Relaxed structures: NbN

In NbN, one N atom in 18 was replaced by O or S. All runs used one cell of 36 atoms, in which the atoms and the lattice relaxed.

S substituting for N in NbN (P63/mmc), 1 in 18, relaxed in PBEsol (VASP):
{"group": "R-3m", "cell": {"a": 8.945, "c": 16.676}, "sites": [["N", "3b", 0, 0, 0.5], ["N", "6c", 0, 0, 0.1696], ["N", "6c", 0, 0, 0.3333], ["N", "18f", 0, 0.3346, 0], ["N", "18g", 0, 0.3333, 0.5], ["Nb", "18h", 0.0992, 0.5496, 0.7545], ["Nb", "18h", 0.1109, 0.2218, 0.4164], ["Nb", "18h", 0.1111, 0.5556, 0.4158], ["S", "3a", 0, 0, 0]]}
